Relaxed structures: In2Al2BAs5

Biaxial strain was applied to In2Al2BAs5 in the (001) plane. Positive strain is tensile. Indices refer to the conventional cell of the ordered crystal (Cm). The atoms and the rest of the lattice relaxed, so that the only stress is the imposed one.

In2Al2BAs5 (Cm), -1% biaxial strain in the (001) plane, relaxed in PBEsol (VASP):
10
Lattice="0.7336 -3.8566 0.0002 -1.5175 -0.2884 -5.5312 9.7731 3.8569 0.0181" pbc="T T T"
B -1.482 -0.282 -5.436
As 0.388 0.074 -4.59
Al 5.325 -0.985 -4.499
As 7.659 -0.541 -3.878
Al 1.343 -1.743 -3.225
As 3.681 -1.297 -2.718
In 7.71 1.467 -2.237
In 3.573 0.68 -1.061
As 0.219 -1.957 -1.025
As 6.01 1.143 -0.297

In2Al2BAs5 (Cm), -2% biaxial strain in the (001) plane, relaxed in PBEsol (VASP):
{"group": "Cm", "cell": {"a": 20.435, "b": 3.886, "c": 5.79, "beta": 105.62}, "sites": [["Al", "2a", 0.1948, 0, 0.1845], ["Al", "2a", 0.4085, 0, 0.4175], ["As", "2a", 0.0878, 0, 0.2958], ["As", "2a", 0.1992, 0.5, 0.9432], ["As", "2a", 0.2995, 0, 0.5075], ["As", "2a", 0.4185, 0.5, 0.1697], ["As", "2a", 0.4931, 0, 0.8153], ["B", "2a", 0.4996, 0.5, 0.0169], ["In", "2a", 0.0892, 0.5, 0.5924], ["In", "2a", 0.3096, 0.5, 0.8073]]}

In2Al2BAs5 (Cm), -3% biaxial strain in the (001) plane, relaxed in PBEsol (VASP):
10
Lattice="0.7188 -3.7786 0.0001 -1.5053 -0.2863 -5.633 9.5755 3.779 0.0515" pbc="T T T"
B -1.475 -0.28 -5.54
As 0.372 0.071 -4.669
Al 5.19 -0.97 -4.563
As 7.489 -0.533 -3.926
Al 1.294 -1.712 -3.265
As 3.606 -1.272 -2.753
In 7.55 1.437 -2.256
In 3.489 0.663 -1.064
As 0.223 -1.915 -1.036
As 5.896 1.121 -0.295

In2Al2BAs5 (Cm), -3% biaxial strain in the (001) plane, other dimensions held, relaxed in PBEsol (VASP):
10
Lattice="0.7188 -3.7786 0.0007 -1.4771 -0.2799 -5.4786 9.5756 3.779 -0.0015" pbc="T T T"
B -1.449 -0.275 -5.397
Al 5.223 -0.964 -4.469
As 0.386 0.075 -4.539
As 7.509 -0.528 -3.864
Al 1.321 -1.704 -3.186
As 3.622 -1.27 -2.705
In 7.564 1.44 -2.233
As 0.23 -1.914 -1.009
In 3.487 0.662 -1.044
As 5.89 1.119 -0.32
